Relaxed structures: BiSbIn2O6

A uniaxial stress strained BiSbIn2O6 along [001]. Positive strain is tensile. Indices refer to the conventional cell of the ordered crystal (Pmn21). The atoms and the rest of the lattice relaxed, so that the only stress is the imposed one.

BiSbIn2O6 (Pmn21), relaxed in optB88-vdW (CP2K):
{"group": "Pmn2_1", "cell": {"a": 8.18, "b": 6.182, "c": 5.647}, "sites": [["Bi", "2a", 0, 0.7051, 0.5154], ["In", "4b", 0.2493, 0.7588, 0.0027], ["O", "2a", 0, 0.3024, 0.3549], ["O", "2a", 0, 0.7879, 0.135], ["O", "4b", 0.1853, 0.4363, 0.839], ["O", "4b", 0.2004, 0.9255, 0.6604], ["Sb", "2a", 0, 0.2284, 0.9907]]}

BiSbIn2O6 (Pmn21), -1% uniaxial strain along [001], relaxed in r2SCAN (our DFT code):
{"group": "Pmn2_1", "cell": {"a": 8.1, "b": 6.13, "c": 5.464}, "sites": [["Bi", "2a", 0, 0.707, 0.5206], ["In", "4b", 0.2493, 0.7608, 0.0037], ["O", "2a", 0, 0.3036, 0.3497], ["O", "2a", 0, 0.7827, 0.1375], ["O", "4b", 0.1823, 0.437, 0.8433], ["O", "4b", 0.1993, 0.9236, 0.6556], ["Sb", "2a", 0, 0.2364, 0.9869]]}

BiSbIn2O6 (Pmn21), -1% uniaxial strain along [001], relaxed in PBEsol (our DFT code):
{"group": "Pmn2_1", "cell": {"a": 8.053, "b": 6.101, "c": 5.466}, "sites": [["Bi", "2a", 0, 0.7012, 0.5208], ["In", "4b", 0.2495, 0.7594, 0.0047], ["O", "2a", 0, 0.305, 0.351], ["O", "2a", 0, 0.7894, 0.1377], ["O", "4b", 0.1826, 0.4359, 0.8402], ["O", "4b", 0.2021, 0.9216, 0.6561], ["Sb", "2a", 0, 0.2261, 0.9884]]}

BiSbIn2O6 (Pmn21), -1% uniaxial strain along [001], relaxed in optB88-vdW (CP2K):
{"group": "Pmn2_1", "cell": {"a": 8.217, "b": 6.194, "c": 5.592}, "sites": [["Bi", "2a", 0, 0.7052, 0.5168], ["In", "4b", 0.2494, 0.7585, 0.0034], ["O", "2a", 0, 0.3031, 0.3557], ["O", "2a", 0, 0.7887, 0.1335], ["O", "4b", 0.1848, 0.4363, 0.839], ["O", "4b", 0.2006, 0.9251, 0.6597], ["Sb", "2a", 0, 0.228, 0.9899]]}

BiSbIn2O6 (Pmn21), +1% uniaxial strain along [001], relaxed in r2SCAN (our DFT code):
{"group": "Pmn2_1", "cell": {"a": 8.029, "b": 6.105, "c": 5.574}, "sites": [["Bi", "2a", 0, 0.7064, 0.5174], ["In", "4b", 0.2489, 0.7615, 0.0018], ["O", "2a", 0, 0.3022, 0.3477], ["O", "2a", 0, 0.7814, 0.1404], ["O", "4b", 0.183, 0.4372, 0.8437], ["O", "4b", 0.1983, 0.9249, 0.6575], ["Sb", "2a", 0, 0.237, 0.9887]]}

BiSbIn2O6 (Pmn21), +1% uniaxial strain along [001], relaxed in PBEsol (our DFT code):
{"group": "Pmn2_1", "cell": {"a": 7.984, "b": 6.074, "c": 5.576}, "sites": [["Bi", "2a", 0, 0.7011, 0.5175], ["In", "4b", 0.2492, 0.7597, 0.0029], ["O", "2a", 0, 0.3037, 0.3491], ["O", "2a", 0, 0.788, 0.1404], ["O", "4b", 0.1835, 0.4356, 0.8401], ["O", "4b", 0.2007, 0.9231, 0.6585], ["Sb", "2a", 0, 0.2267, 0.99]]}

BiSbIn2O6 (Pmn21), +1% uniaxial strain along [001], relaxed in optB88-vdW (CP2K):
{"group": "Pmn2_1", "cell": {"a": 8.146, "b": 6.168, "c": 5.705}, "sites": [["Bi", "2a", 0, 0.7052, 0.5139], ["In", "4b", 0.2491, 0.7591, 0.0019], ["O", "2a", 0, 0.3018, 0.3542], ["O", "2a", 0, 0.7871, 0.1363], ["O", "4b", 0.1856, 0.4365, 0.8389], ["O", "4b", 0.2, 0.9261, 0.6613], ["Sb", "2a", 0, 0.2292, 0.9915]]}

BiSbIn2O6 (Pmn21), +2% uniaxial strain along [001], relaxed in r2SCAN (our DFT code):
{"group": "Pmn2_1", "cell": {"a": 7.996, "b": 6.092, "c": 5.629}, "sites": [["Bi", "2a", 0, 0.706, 0.5156], ["In", "4b", 0.2486, 0.7622, 0.0006], ["O", "2a", 0, 0.3013, 0.347], ["O", "2a", 0, 0.7807, 0.1417], ["O", "4b", 0.1834, 0.4375, 0.8443], ["O", "4b", 0.1976, 0.9255, 0.6581], ["Sb", "2a", 0, 0.2378, 0.9895]]}

BiSbIn2O6 (Pmn21), +2% uniaxial strain along [001], relaxed in PBEsol (our DFT code):
{"group": "Pmn2_1", "cell": {"a": 7.952, "b": 6.061, "c": 5.631}, "sites": [["Bi", "2a", 0, 0.7011, 0.5158], ["In", "4b", 0.249, 0.76, 0.0019], ["O", "2a", 0, 0.3029, 0.3483], ["O", "2a", 0, 0.7872, 0.1416], ["O", "4b", 0.1839, 0.4356, 0.8403], ["O", "4b", 0.2001, 0.9239, 0.6595], ["Sb", "2a", 0, 0.2272, 0.9908]]}

BiSbIn2O6 (Pmn21), +2% uniaxial strain along [001], relaxed in optB88-vdW (CP2K):
{"group": "Pmn2_1", "cell": {"a": 8.118, "b": 6.151, "c": 5.762}, "sites": [["Bi", "2a", 0, 0.7059, 0.5127], ["In", "4b", 0.2491, 0.7591, 0.0015], ["O", "2a", 0, 0.3018, 0.3531], ["O", "2a", 0, 0.7866, 0.1368], ["O", "4b", 0.1856, 0.4366, 0.8374], ["O", "4b", 0.1996, 0.927, 0.6636], ["Sb", "2a", 0, 0.2297, 0.9923]]}

BiSbIn2O6 (Pmn21), +2% uniaxial strain along [001], other dimensions held, relaxed in r2SCAN (our DFT code):
{"group": "Pmn2_1", "cell": {"a": 8.063, "b": 6.117, "c": 5.629}, "sites": [["Bi", "2a", 0, 0.7082, 0.5158], ["In", "4b", 0.2484, 0.7625, 0.0005], ["O", "2a", 0, 0.3021, 0.3476], ["O", "2a", 0, 0.7808, 0.141], ["O", "4b", 0.1828, 0.4385, 0.8447], ["O", "4b", 0.1968, 0.9262, 0.658], ["Sb", "2a", 0, 0.241, 0.9893]]}

BiSbIn2O6 (Pmn21), +2% uniaxial strain along [001], other dimensions held, relaxed in PBEsol (our DFT code):
{"group": "Pmn2_1", "cell": {"a": 8.017, "b": 6.087, "c": 5.631}, "sites": [["Bi", "2a", 0, 0.7028, 0.516], ["In", "4b", 0.2487, 0.7605, 0.0019], ["O", "2a", 0, 0.3037, 0.3491], ["O", "2a", 0, 0.7866, 0.1409], ["O", "4b", 0.1833, 0.4363, 0.8404], ["O", "4b", 0.1993, 0.9242, 0.6594], ["Sb", "2a", 0, 0.2306, 0.9907]]}

BiSbIn2O6 (Pmn21), +2% uniaxial strain along [001], other dimensions held, relaxed in optB88-vdW (CP2K):
{"group": "Pmn2_1", "cell": {"a": 8.181, "b": 6.181, "c": 5.762}, "sites": [["Bi", "2a", 0, 0.7073, 0.513], ["In", "4b", 0.2489, 0.7595, 0.0016], ["O", "2a", 0, 0.3025, 0.3535], ["O", "2a", 0, 0.7866, 0.1364], ["O", "4b", 0.185, 0.4372, 0.8376], ["O", "4b", 0.1993, 0.9271, 0.6633], ["Sb", "2a", 0, 0.2324, 0.9921]]}
